Si6GeCSn4 (P-4m2)

This crystal was modelled from Si3GeSn2 (I-4m2; itself made from Si by substitution) by making a 1 + 1 superlattice of Ge and C (100) planes ({110} on the underlying cubic axes).

We optimised the atoms and lattice with plane-wave PBEsol in VASP, keeping the symmetry. For comparison we relaxed it with the machine-learned potential PET-OMAD-S.

Computing times, on virtual CPUs of a shared server
Method | k-points | One run
PBEsol (VASP) | 8×8×2 | 3.2 min on 2 CPUs
SCAN (VASP) | 8×8×2 | 3.9 min on 6 CPUs
PET-OMAD-S | n/a | under 1 s on 1 CPU
One run is the wall time to compute the 12-atom cell from scratch, at fixed geometry with those k-points, plus any analysis of its bands, orbitals and charges, which differs between methods.

A machine-learned potential finds that this structure, once disturbed, distorts and gains at least 72 meV per atom. The density of states is a broadened average over interpolated bands, and can be 20% or more from the value at the Fermi level itself. The formation energy's elemental references include diamond-cubic C.

The crystal is tetragonal (P-4m2). Its primitive cell in POSCAR format:
Si6GeCSn4
1.0
-3.9689 0 0
0 0 -3.9689
0 -17.1584 0
Si C Ge Sn
6 1 1 4
Direct
0.5 0 0.7339
0 0.5 0.2661
0.5 0 0.0798
0 0.5 0.5474
0.5 0 0.4526
0 0.5 0.9202
0 0 0.5
0.5 0.5 0
0 0 0.8271
0.5 0.5 0.3576
0 0 0.1729
0.5 0.5 0.6424

At 0 K, PET-OMAD-S finds no imaginary vibration in a supercell of 48 atoms. In PBEsol it is unstable against its elements.

Property | PBEsol | PET-OMAD-S
Formation energy (eV/atom) | 0.369 | 0.341
Volume per atom (Å³) | 22.52 | 22.41
Bulk modulus (GPa) | n/a | 71
Density of states within 0.4 eV of E_F (states/eV per atom) | 0.22 | n/a

It has no band gap in PBEsol, and the states at the Fermi level are mainly Sn p and Si p.